Relaxed structures: WSi2

Films of WSi2 with (0001) faces were cut to different thicknesses. Each has the bulk's composition, and bare surfaces. The in-plane lattice was held at the bulk's, and all atoms relaxed.

The (0001) surface of WSi2 (P6222), 4.4 Å film, relaxed in r2SCAN (VASP):
6
Lattice="4.5816 0 0 -2.2908 3.9677 0 0 0 15.2036" pbc="T T F"
Si 3.436 0.704 6.399
Si -1.145 3.264 6.399
W 1.145 1.984 6.624
W -1.145 1.984 8.579
Si 1.145 0.704 8.804
Si 1.145 3.264 8.804
